Relaxed structures: In5GaP5As

In In5GaP5As, one P atom in 20 (site 4 of 5) was replaced by C, Ge or Sb. All runs used one cell of 48 atoms, in which the atoms and the lattice relaxed.

In5GaP5As (P3m1), relaxed in r2SCAN+rVV10:
{"group": "P3m1", "cell": {"a": 4.133, "c": 20.283}, "sites": [["As", "1b", "1/3", "2/3", 0.6223], ["Ga", "1c", "2/3", "1/3", 0.1666], ["In", "1a", 0, 0, 0.3251], ["In", "1a", 0, 0, 0.8387], ["In", "1b", "1/3", "2/3", 0.007], ["In", "1b", "1/3", "2/3", 0.4933], ["In", "1c", "2/3", "1/3", 0.6707], ["P", "1a", 0, 0, 0.4505], ["P", "1a", 0, 0, 0.9641], ["P", "1b", "1/3", "2/3", 0.133], ["P", "1c", "2/3", "1/3", 0.2827], ["P", "1c", "2/3", "1/3", 0.7959]]}

In5GaP5As (P3m1), relaxed in HSE06:
{"group": "P3m1", "cell": {"a": 4.145, "c": 20.362}, "sites": [["As", "1a", 0, 0, 0.3775], ["Ga", "1b", "1/3", "2/3", 0.8333], ["In", "1a", 0, 0, 0.5067], ["In", "1a", 0, 0, 0.9933], ["In", "1b", "1/3", "2/3", 0.3292], ["In", "1c", "2/3", "1/3", 0.1614], ["In", "1c", "2/3", "1/3", 0.6747], ["P", "1a", 0, 0, 0.8675], ["P", "1b", "1/3", "2/3", 0.2041], ["P", "1b", "1/3", "2/3", 0.717], ["P", "1c", "2/3", "1/3", 0.0361], ["P", "1c", "2/3", "1/3", 0.5493]]}

In5GaP5As (P3m1), relaxed in HISS:
{"group": "P3m1", "cell": {"a": 4.117, "c": 20.23}, "sites": [["As", "1a", 0, 0, 0.3775], ["Ga", "1b", "1/3", "2/3", 0.8333], ["In", "1a", 0, 0, 0.5066], ["In", "1a", 0, 0, 0.9934], ["In", "1b", "1/3", "2/3", 0.3293], ["In", "1c", "2/3", "1/3", 0.1615], ["In", "1c", "2/3", "1/3", 0.6746], ["P", "1a", 0, 0, 0.8675], ["P", "1b", "1/3", "2/3", 0.2042], ["P", "1b", "1/3", "2/3", 0.717], ["P", "1c", "2/3", "1/3", 0.0361], ["P", "1c", "2/3", "1/3", 0.5492]]}

C substituting for P (site 4 of 5) in In5GaP5As (P3m1), 1 in 20, spin-polarized, relaxed in r2SCAN:
{"group": "P3m1", "cell": {"a": 8.228, "c": 20.289}, "sites": [["As", "1b", "1/3", "2/3", 0.6232], ["As", "3d", 0.3221, 0.1611, 0.6251], ["C", "1a", 0, 0, 0.7979], ["Ga", "1a", 0, 0, 0.1658], ["Ga", "3d", 0.0008, 0.5004, 0.1653], ["In", "1a", 0, 0, 0.6903], ["In", "1b", "1/3", "2/3", 0.0011], ["In", "1b", "1/3", "2/3", 0.4943], ["In", "1c", "2/3", "1/3", 0.3261], ["In", "1c", "2/3", "1/3", 0.8367], ["In", "3d", 0.1485, 0.2969, 0.8338], ["In", "3d", 0.1667, 0.3334, 0.325], ["In", "3d", 0.3311, 0.1655, 0.4954], ["In", "3d", 0.3322, 0.1661, 0.0057], ["In", "3d", 0.5018, 0.0036, 0.6734], ["P", "1a", 0, 0, 0.2821], ["P", "1b", "1/3", "2/3", 0.1293], ["P", "1c", "2/3", "1/3", 0.4527], ["P", "1c", "2/3", "1/3", 0.9628], ["P", "3d", 0.0053, 0.5026, 0.7973], ["P", "3d", 0.165, 0.3301, 0.9603], ["P", "3d", 0.1667, 0.3333, 0.4507], ["P", "3d", 0.3332, 0.1666, 0.1319], ["P", "3d", 0.5001, 0.0002, 0.282]]}

C substituting for P (site 4 of 5) in In5GaP5As (P3m1), 1 in 20, spin-polarized, relaxed in PBEsol:
{"group": "P3m1", "cell": {"a": 8.191, "c": 20.193}, "sites": [["As", "1b", "1/3", "2/3", 0.6234], ["As", "3d", 0.3213, 0.1606, 0.6251], ["C", "1a", 0, 0, 0.7983], ["Ga", "1a", 0, 0, 0.1654], ["Ga", "3d", 0.0008, 0.5004, 0.1649], ["In", "1a", 0, 0, 0.6907], ["In", "1b", "1/3", "2/3", 0.0011], ["In", "1b", "1/3", "2/3", 0.4944], ["In", "1c", "2/3", "1/3", 0.3261], ["In", "1c", "2/3", "1/3", 0.8365], ["In", "3d", 0.1483, 0.2966, 0.8338], ["In", "3d", 0.1667, 0.3334, 0.3249], ["In", "3d", 0.331, 0.1655, 0.4953], ["In", "3d", 0.3322, 0.1661, 0.0056], ["In", "3d", 0.502, 0.0041, 0.6738], ["P", "1a", 0, 0, 0.2821], ["P", "1b", "1/3", "2/3", 0.1291], ["P", "1c", "2/3", "1/3", 0.4527], ["P", "1c", "2/3", "1/3", 0.9627], ["P", "3d", 0.006, 0.503, 0.7978], ["P", "3d", 0.1651, 0.3301, 0.9602], ["P", "3d", 0.1667, 0.3335, 0.4506], ["P", "3d", 0.3333, 0.1666, 0.1319], ["P", "3d", 0.5001, 0.0002, 0.2819]]}

C substituting for P (site 4 of 5) in In5GaP5As (P3m1), 1 in 20, spin-polarized, relaxed in r2SCAN+rVV10:
{"group": "P3m1", "cell": {"a": 8.196, "c": 20.224}, "sites": [["As", "1b", "1/3", "2/3", 0.6231], ["As", "3d", 0.3218, 0.1609, 0.625], ["C", "1a", 0, 0, 0.798], ["Ga", "1a", 0, 0, 0.1656], ["Ga", "3d", 0.0008, 0.5004, 0.1652], ["In", "1a", 0, 0, 0.6904], ["In", "1b", "1/3", "2/3", 0.0012], ["In", "1b", "1/3", "2/3", 0.4943], ["In", "1c", "2/3", "1/3", 0.3262], ["In", "1c", "2/3", "1/3", 0.8367], ["In", "3d", 0.1484, 0.2969, 0.8339], ["In", "3d", 0.1667, 0.3334, 0.325], ["In", "3d", 0.331, 0.1655, 0.4955], ["In", "3d", 0.3322, 0.1661, 0.0058], ["In", "3d", 0.5019, 0.0037, 0.6735], ["P", "1a", 0, 0, 0.282], ["P", "1b", "1/3", "2/3", 0.1293], ["P", "1c", "2/3", "1/3", 0.4528], ["P", "1c", "2/3", "1/3", 0.9627], ["P", "3d", 0.0057, 0.5028, 0.7974], ["P", "3d", 0.165, 0.3301, 0.9602], ["P", "3d", 0.1667, 0.3333, 0.4506], ["P", "3d", 0.3332, 0.1666, 0.132], ["P", "3d", 0.5001, 0.0002, 0.2819]]}

Ge substituting for P (site 4 of 5) in In5GaP5As (P3m1), 1 in 20, spin-polarized, relaxed in r2SCAN:
{"group": "P3m1", "cell": {"a": 8.292, "c": 20.463}, "sites": [["As", "1b", "1/3", "2/3", 0.6221], ["As", "3d", 0.3352, 0.1676, 0.6203], ["Ga", "1a", 0, 0, 0.167], ["Ga", "3d", 0.5001, 0.0003, 0.1673], ["Ge", "1a", 0, 0, 0.7936], ["In", "1a", 0, 0, 0.6685], ["In", "1b", "1/3", "2/3", 0.0101], ["In", "1b", "1/3", "2/3", 0.493], ["In", "1c", "2/3", "1/3", 0.3241], ["In", "1c", "2/3", "1/3", 0.8388], ["In", "3d", 0.1667, 0.3334, 0.325], ["In", "3d", 0.1676, 0.3352, 0.8411], ["In", "3d", 0.3335, 0.1668, 0.0075], ["In", "3d", 0.3351, 0.1675, 0.4919], ["In", "3d", 0.5002, 0.0005, 0.671], ["P", "1a", 0, 0, 0.2825], ["P", "1b", "1/3", "2/3", 0.1347], ["P", "1c", "2/3", "1/3", 0.4484], ["P", "1c", "2/3", "1/3", 0.9639], ["P", "3d", 0.0001, 0.5001, 0.2825], ["P", "3d", 0.0006, 0.5003, 0.7958], ["P", "3d", 0.1667, 0.3335, 0.45], ["P", "3d", 0.168, 0.336, 0.9657], ["P", "3d", 0.3336, 0.1668, 0.1331]]}

Ge substituting for P (site 4 of 5) in In5GaP5As (P3m1), 1 in 20, spin-polarized, relaxed in PBEsol:
{"group": "P3m1", "cell": {"a": 8.256, "c": 20.368}, "sites": [["As", "1b", "1/3", "2/3", 0.6221], ["As", "3d", 0.3354, 0.1677, 0.6202], ["Ga", "1a", 0, 0, 0.1665], ["Ga", "3d", 0.5002, 0.0004, 0.1669], ["Ge", "1a", 0, 0, 0.7938], ["In", "1a", 0, 0, 0.6686], ["In", "1b", "1/3", "2/3", 0.0104], ["In", "1b", "1/3", "2/3", 0.4928], ["In", "1c", "2/3", "1/3", 0.3239], ["In", "1c", "2/3", "1/3", 0.8389], ["In", "3d", 0.1667, 0.3334, 0.3249], ["In", "3d", 0.1676, 0.3352, 0.8412], ["In", "3d", 0.3335, 0.1667, 0.0075], ["In", "3d", 0.3352, 0.1676, 0.4917], ["In", "3d", 0.5002, 0.0004, 0.6714], ["P", "1a", 0, 0, 0.2824], ["P", "1b", "1/3", "2/3", 0.135], ["P", "1c", "2/3", "1/3", 0.4481], ["P", "1c", "2/3", "1/3", 0.964], ["P", "3d", 0.0002, 0.5001, 0.2825], ["P", "3d", 0.0007, 0.5004, 0.796], ["P", "3d", 0.1667, 0.3334, 0.4499], ["P", "3d", 0.1681, 0.3362, 0.9658], ["P", "3d", 0.3336, 0.1668, 0.1331]]}

Ge substituting for P (site 4 of 5) in In5GaP5As (P3m1), 1 in 20, spin-polarized, relaxed in r2SCAN+rVV10:
{"group": "P3m1", "cell": {"a": 8.259, "c": 20.395}, "sites": [["As", "1b", "1/3", "2/3", 0.6221], ["As", "3d", 0.3354, 0.1677, 0.6202], ["Ga", "1a", 0, 0, 0.1668], ["Ga", "3d", 0.5002, 0.0003, 0.1672], ["Ge", "1a", 0, 0, 0.7935], ["In", "1a", 0, 0, 0.6685], ["In", "1b", "1/3", "2/3", 0.0103], ["In", "1b", "1/3", "2/3", 0.4931], ["In", "1c", "2/3", "1/3", 0.324], ["In", "1c", "2/3", "1/3", 0.8388], ["In", "3d", 0.1667, 0.3334, 0.325], ["In", "3d", 0.1675, 0.335, 0.8411], ["In", "3d", 0.3335, 0.1668, 0.0076], ["In", "3d", 0.3351, 0.1676, 0.4919], ["In", "3d", 0.5002, 0.0004, 0.6711], ["P", "1a", 0, 0, 0.2825], ["P", "1b", "1/3", "2/3", 0.1348], ["P", "1c", "2/3", "1/3", 0.4483], ["P", "1c", "2/3", "1/3", 0.9639], ["P", "3d", 0.0002, 0.5001, 0.2825], ["P", "3d", 0.0007, 0.5003, 0.7958], ["P", "3d", 0.1668, 0.3335, 0.4499], ["P", "3d", 0.168, 0.336, 0.9657], ["P", "3d", 0.3336, 0.1668, 0.1331]]}

Sb substituting for P (site 4 of 5) in In5GaP5As (P3m1), 1 in 20, relaxed in r2SCAN:
{"group": "P3m1", "cell": {"a": 8.334, "c": 20.447}, "sites": [["As", "1b", "1/3", "2/3", 0.6221], ["As", "3d", 0.341, 0.1705, 0.6197], ["Ga", "1a", 0, 0, 0.1672], ["Ga", "3d", 0.5001, 0.0003, 0.1675], ["In", "1a", 0, 0, 0.6575], ["In", "1b", "1/3", "2/3", 0.0112], ["In", "1b", "1/3", "2/3", 0.4927], ["In", "1c", "2/3", "1/3", 0.3233], ["In", "1c", "2/3", "1/3", 0.8396], ["In", "3d", 0.0017, 0.5009, 0.6711], ["In", "3d", 0.1667, 0.3334, 0.3251], ["In", "3d", 0.1748, 0.3495, 0.8424], ["In", "3d", 0.3337, 0.1669, 0.0076], ["In", "3d", 0.3365, 0.1683, 0.4912], ["P", "1a", 0, 0, 0.283], ["P", "1b", "1/3", "2/3", 0.1356], ["P", "1c", "2/3", "1/3", 0.4474], ["P", "1c", "2/3", "1/3", 0.9647], ["P", "3d", 0.0004, 0.5002, 0.2829], ["P", "3d", 0.1667, 0.3333, 0.4502], ["P", "3d", 0.1683, 0.3365, 0.9669], ["P", "3d", 0.3335, 0.1668, 0.1335], ["P", "3d", 0.5003, 0.0007, 0.7963], ["Sb", "1a", 0, 0, 0.7924]]}

Sb substituting for P (site 4 of 5) in In5GaP5As (P3m1), 1 in 20, relaxed in PBEsol:
{"group": "P3m1", "cell": {"a": 8.299, "c": 20.358}, "sites": [["As", "1b", "1/3", "2/3", 0.6218], ["As", "3d", 0.3418, 0.1709, 0.6195], ["Ga", "1a", 0, 0, 0.1667], ["Ga", "3d", 0.5001, 0.0003, 0.167], ["In", "1a", 0, 0, 0.6571], ["In", "1b", "1/3", "2/3", 0.0116], ["In", "1b", "1/3", "2/3", 0.4922], ["In", "1c", "2/3", "1/3", 0.3229], ["In", "1c", "2/3", "1/3", 0.8401], ["In", "3d", 0.0021, 0.501, 0.6715], ["In", "3d", 0.1666, 0.3333, 0.3248], ["In", "3d", 0.1748, 0.3496, 0.8429], ["In", "3d", 0.3338, 0.1669, 0.008], ["In", "3d", 0.3367, 0.1683, 0.4908], ["P", "1a", 0, 0, 0.2828], ["P", "1b", "1/3", "2/3", 0.1359], ["P", "1c", "2/3", "1/3", 0.4471], ["P", "1c", "2/3", "1/3", 0.965], ["P", "3d", 0.0006, 0.5003, 0.2827], ["P", "3d", 0.1666, 0.3332, 0.4501], ["P", "3d", 0.1682, 0.3364, 0.9672], ["P", "3d", 0.3335, 0.1668, 0.1337], ["P", "3d", 0.5004, 0.0008, 0.7966], ["Sb", "1a", 0, 0, 0.7921]]}

Sb substituting for P (site 4 of 5) in In5GaP5As (P3m1), 1 in 20, relaxed in r2SCAN+rVV10:
{"group": "P3m1", "cell": {"a": 8.302, "c": 20.376}, "sites": [["As", "1b", "1/3", "2/3", 0.622], ["As", "3d", 0.3415, 0.1707, 0.6196], ["Ga", "1a", 0, 0, 0.1671], ["Ga", "3d", 0.5001, 0.0002, 0.1674], ["In", "1a", 0, 0, 0.6571], ["In", "1b", "1/3", "2/3", 0.0113], ["In", "1b", "1/3", "2/3", 0.4927], ["In", "1c", "2/3", "1/3", 0.3231], ["In", "1c", "2/3", "1/3", 0.8397], ["In", "3d", 0.0018, 0.5009, 0.6712], ["In", "3d", 0.1667, 0.3333, 0.3251], ["In", "3d", 0.1747, 0.3493, 0.8425], ["In", "3d", 0.3338, 0.1669, 0.0077], ["In", "3d", 0.3367, 0.1684, 0.4912], ["P", "1a", 0, 0, 0.2829], ["P", "1b", "1/3", "2/3", 0.1357], ["P", "1c", "2/3", "1/3", 0.4473], ["P", "1c", "2/3", "1/3", 0.9648], ["P", "3d", 0.0005, 0.5003, 0.2828], ["P", "3d", 0.1667, 0.3333, 0.4503], ["P", "3d", 0.1682, 0.3365, 0.967], ["P", "3d", 0.3335, 0.1668, 0.1336], ["P", "3d", 0.5004, 0.0007, 0.7964], ["Sb", "1a", 0, 0, 0.792]]}

Sb substituting for P (site 4 of 5) in In5GaP5As (P3m1), 1 in 20, relaxed in HSE06:
{"group": "P3m1", "cell": {"a": 8.328, "c": 20.457}, "sites": [["As", "1b", "1/3", "2/3", 0.6221], ["As", "3d", 0.3408, 0.1704, 0.6198], ["Ga", "1a", 0, 0, 0.1672], ["Ga", "3d", 0.5002, 0.0003, 0.1675], ["In", "1a", 0, 0, 0.6579], ["In", "1b", "1/3", "2/3", 0.0108], ["In", "1b", "1/3", "2/3", 0.4927], ["In", "1c", "2/3", "1/3", 0.3236], ["In", "1c", "2/3", "1/3", 0.8396], ["In", "3d", 0.0017, 0.5009, 0.6711], ["In", "3d", 0.1667, 0.3334, 0.3253], ["In", "3d", 0.1748, 0.3496, 0.8423], ["In", "3d", 0.3337, 0.1669, 0.0074], ["In", "3d", 0.3364, 0.1682, 0.4913], ["P", "1a", 0, 0, 0.2832], ["P", "1b", "1/3", "2/3", 0.1351], ["P", "1c", "2/3", "1/3", 0.4477], ["P", "1c", "2/3", "1/3", 0.9646], ["P", "3d", 0.0004, 0.5002, 0.2832], ["P", "3d", 0.1667, 0.3333, 0.4504], ["P", "3d", 0.1682, 0.3365, 0.9667], ["P", "3d", 0.3335, 0.1668, 0.1331], ["P", "3d", 0.5003, 0.0007, 0.7963], ["Sb", "1a", 0, 0, 0.7925]]}

Sb substituting for P (site 4 of 5) in In5GaP5As (P3m1), 1 in 20, relaxed in HISS:
{"group": "P3m1", "cell": {"a": 8.271, "c": 20.326}, "sites": [["As", "1b", "1/3", "2/3", 0.6222], ["As", "3d", 0.3407, 0.1704, 0.6198], ["Ga", "1a", 0, 0, 0.1672], ["Ga", "3d", 0.5001, 0.0003, 0.1675], ["In", "1a", 0, 0, 0.6579], ["In", "1b", "1/3", "2/3", 0.0108], ["In", "1b", "1/3", "2/3", 0.4928], ["In", "1c", "2/3", "1/3", 0.3237], ["In", "1c", "2/3", "1/3", 0.8395], ["In", "3d", 0.0016, 0.5008, 0.671], ["In", "3d", 0.1667, 0.3334, 0.3253], ["In", "3d", 0.1748, 0.3497, 0.8423], ["In", "3d", 0.3338, 0.1669, 0.0074], ["In", "3d", 0.3364, 0.1682, 0.4913], ["P", "1a", 0, 0, 0.2833], ["P", "1b", "1/3", "2/3", 0.1351], ["P", "1c", "2/3", "1/3", 0.4478], ["P", "1c", "2/3", "1/3", 0.9645], ["P", "3d", 0.0004, 0.5002, 0.2832], ["P", "3d", 0.1667, 0.3334, 0.4504], ["P", "3d", 0.1682, 0.3365, 0.9667], ["P", "3d", 0.3335, 0.1668, 0.133], ["P", "3d", 0.5003, 0.0006, 0.7963], ["Sb", "1a", 0, 0, 0.7925]]}
